Computed properties of Sr2Bi2S5 (C2/m)

Sr2Bi2S5 was derived from Ba2Bi2S5 (C2/m) by replacing Ba by Sr.

Our DFT code relaxed the cell in r2SCAN, with our DFT code's soft PAW datasets, plane waves to 500 eV, Gaussian smearing of 0.02 eV. That geometry also served for the hybrid HSE06 (VASP). A copy was also relaxed with PBEsol (our DFT code).

Computing times, on virtual CPUs of a shared Intel Xeon server
Method | k-points | One run
r2SCAN (our DFT code) | 5×5×4 | 1.9 min on 1 CPU
PBEsol (our DFT code) | 5×5×4 | 75 s on 1 CPU
r2SCAN+D3(BJ)-ATM (our DFT code) | 5×5×4 | 65 s on 1 CPU
HSE06 (VASP) | 3×3×2 | not given
DSH (VASP) | 3×3×2 | not given
One run is the wall time to compute the 9-atom cell from scratch, at fixed geometry with those k-points, plus any analysis of its bands, orbitals and charges, which differs between methods. One run of DSH (VASP) leaves out the run for its permittivity.

Spin-orbit coupling is left out of the properties listed below, though the crystal holds Bi. The formation energy's elemental references include the S8 molecule.

The crystal is monoclinic (C2/m). Its primitive cell in POSCAR format:
Sr2Bi2S5
1.0
7.1537 -2.629 -0.0878
7.1537 2.629 -0.0878
-4.8524 0 6.9033
S Sr Bi
5 2 2
Direct
0 0 0
0.1284 0.1284 0.4945
0.8716 0.8716 0.5055
0.3607 0.3607 0.0803
0.6393 0.6393 0.9197
0.3815 0.3815 0.7368
0.6185 0.6185 0.2632
0.109 0.109 0.8056
0.891 0.891 0.1944

Sr has 7 S at 2.94 to 3.23 Å; Bi has 6 S at 2.75 to 2.93 Å.

Property | r2SCAN | HSE06 | PBEsol
Band gap (eV) | 1.76 | 2.11 | 1.37
Formation energy (eV/atom) | −1.260 | n/a | −1.125
Volume per atom (Å³) | 28.60 | n/a | 27.77
Mean static permittivity | 51.7 | n/a | 38.9
Bulk modulus (GPa) | n/a | n/a | 54
Harmonic-mean electron mass (m_e) | 0.407 | n/a | 0.356

In r2SCAN the gap is direct; the valence edge is mainly S p; the conduction edge is mainly Bi p.

At 0 K, r2SCAN finds no imaginary vibration at the zone centre.